Computed properties of CoAgAl4 (P4/mmm)

CoAgAl4 was modelled from PtCuAl4 (P4/mmm; itself made from Al2Cu by substitution) by replacing Cu by Ag, then replacing Pt by Ir, then replacing Ir by Co.

VASP relaxed the cell in r2SCAN, with PBE PAW potentials (Al, Co, Ag), a 450 eV cutoff, Gaussian smearing of 0.1 eV. A copy was also relaxed with PBEsol (VASP) and the machine-learned potential MACE-MPA-0.

Computing times, on virtual CPUs of a shared Intel Xeon server
Method | k-points | One run
r2SCAN (VASP) | 9×9×7 | not given
r2SCAN (GPAW) | 9×9×7 | 63 s on 8 CPUs
PBEsol (VASP) | 9×9×7 | not given
TPSS (VASP) | 9×9×7 | not given
MACE-MPA-0 | n/a | under 1 s on 1 CPU
One run is the wall time to compute the 6-atom cell from scratch, at fixed geometry with those k-points, plus any analysis of its bands, orbitals and charges, which differs between methods.

A machine-learned potential finds that this structure, once disturbed, distorts and gains at least 46 meV per atom. The properties listed below are for a state with no moment on Co. The density of states is a broadened average over interpolated bands, and can be 20% or more from the value at the Fermi level itself.

The crystal is tetragonal (P4/mmm). Its primitive cell in JSON:
{"lattice_angstrom": [[4.1561, 0.0, 0.0], [0.0, 4.1561, 0.0], [0.0, 0.0, 5.7942]], "species": ["Al", "Al", "Al", "Al", "Ag", "Co"], "fractional": [[0.5, 0.0, 0.2219], [0.0, 0.5, 0.2219], [0.5, 0.0, 0.7781], [0.0, 0.5, 0.7781], [0.0, 0.0, 0.5], [0.0, 0.0, 0.0]]}

At 0 K, PBEsol finds no imaginary vibration at the zone centre, though MACE-MPA-0 finds it unstable, with imaginary vibration in a supercell of 48 atoms (down to 86i cm⁻¹).

Method | Formation energy (eV/atom) | Volume per atom (Å³) | Bulk modulus (GPa) | Density of states at E_F (states/eV per atom)
r2SCAN | −0.058 | 16.68 | n/a | 0.51
PBEsol | −0.109 | 16.57 | 105 | 0.55
MACE-MPA-0 | −0.088 | 16.99 | 97 | n/a

It has no band gap in r2SCAN, and the states at the Fermi level are mainly Co d.